Sc3CoZn2 (P4/mmm)

The starting structure is a calculated one from the Alexandria database (agm002313732).

We optimised the atoms and lattice with plane-wave PBEsol in GPAW, keeping the symmetry. We then ran AM05+SOC (VASP) on the result. For comparison we relaxed it with the machine-learned potential PET-OMat-S and r2SCAN (VASP).

Computing times, on virtual CPUs of a shared Intel Xeon server
Method | k-points | One run
PBEsol (GPAW) | 12×12×4 | 4.1 min on 8 CPUs
AM05+SOC (VASP) | 12×12×4 | not given
r2SCAN (VASP) | 12×12×4 | not given
PET-OMat-S | n/a | under 1 s on 1 CPU
PBEsol+DMFT (w2dynamics) | 14×14×4 | not given
One run is the wall time to compute the 6-atom cell from scratch, at fixed geometry with those k-points, plus any analysis of its bands, orbitals and charges, which differs between methods. DMFT's k-points and times are for primitive cells, which can have fewer atoms, and one run covers its bands and all the iterations of its loop.

The density of states is a broadened average over interpolated bands, and can be 20% or more from the value at the Fermi level itself. Bulk Sc3CoZn2 was computed with parallel spins. At its relaxed geometry under PBEsol, the lower of two antiparallel starts ends within 15 meV per magnetic atom, so the true order is left open. The k-mesh alone can make changes of about 3% in the density of states, so its trend here is hardly resolved.

Tetragonal, P4/mmm (No. 123), with a = 3.192 Å, c = 9.922 Å
Sc 1a (0, 0, 0), 2g (0, 0, 0.350)
Co 1d (1/2, 1/2, 1/2)
Zn 2h (1/2, 1/2, 0.173)

At 0 K, PET-OMat-S finds no imaginary vibration in a supercell of 24 atoms.

Property | PBEsol | AM05+SOC | PET-OMat-S | r2SCAN
Formation energy (eV/atom) | −0.380 | n/a | −0.371 | −0.407
Spin moment per atom (μB) | 0.06 | 0.00 | n/a | 0.07
Volume per atom (Å³) | 16.85 | n/a | 17.60 | 17.60
Bulk modulus (GPa) | n/a | n/a | 82 | n/a
Density of states at E_F (states/eV per atom) | 0.72 | 0.82 | n/a | 0.56

It has no band gap in PBEsol, and the states at the Fermi level are mainly Sc d and Co d. In VASP, PBEsol gives a density of states at E_F of 0.78 states/eV per atom. r2SCAN-L in the program VASP has no result, as it failed a test of convergence. Dynamical mean-field theory (PBEsol+DMFT in w2dynamics; U = 7.3 eV and J = 0.88 eV on Co d) describes the paramagnet at 600 K. Such results depend on U and J. The paramagnet is a Fermi liquid. It has a mass enhancement of 1.3 and no large unscreened d moment.